Crystal record: SrAl2GaSi (I4mm)

This crystal was derived from BaGa3Si (I4mm) by replacing 66.7% of the Ga by Al in an ordered pattern, then replacing Ba by Sr.

How was it computed?
PBEsol: plane-wave DFT (our DFT code), gave the structure
HSE06: hybrid DFT (our DFT code), relaxed for itself

Computing times, on virtual CPUs of a shared AMD EPYC server
Method | k-points | One run
PBEsol (our DFT code) | 9×9×9 | 28 s on 1 CPU
r2SCAN+SOC (VASP) | 9×9×9 | not given
r2SCAN (VASP) | 9×9×9 | not given
HSE06 (our DFT code) | 7×7×7 | 70 s on 2 CPUs
One run is the wall time to compute the 5-atom cell from scratch, at fixed geometry with those k-points, plus any analysis of its bands, orbitals and charges, which differs between methods.

PBEsol: This metal's shear constants change too much with the k-mesh or smearing to give. HSE06 tends to make a metal's bands too wide and its moments too large, so a GGA is often nearer to measurement. The density of states is a broadened average over interpolated bands, and can be 20% or more from the value at the Fermi level itself.

Where are the atoms?
{"space_group": "I4mm (No. 107)", "abc_angstrom": [4.33, 4.33, 10.737], "angles": [90, 90, 90], "sites": [["Si", "2a", 0, 0, 0.3832], ["Ga", "2a", 0, 0, 0.6188], ["Al", "4b", 0, 0.5, 0.2519], ["Sr", "2a", 0, 0, 0.0005]]}

What is known of its stability?
At 0 K, PBEsol finds no imaginary vibration at the zone centre.

What does the calculation predict?
Property | PBEsol | HSE06
Formation energy (eV/atom) | −0.334 | −0.308
Volume per atom (Å³) | 20.14 | 20.56
Bulk modulus (GPa) | 62 | n/a
Density of states at E_F (states/eV per atom) | 0.46 | 0.43
Highest phonon at Γ (cm⁻¹) | 326 | 325

It has no band gap in PBEsol. It has none in HSE06 either. The machine-learned potential PET-OMat-S has no result, as it relaxes the parent to another structure.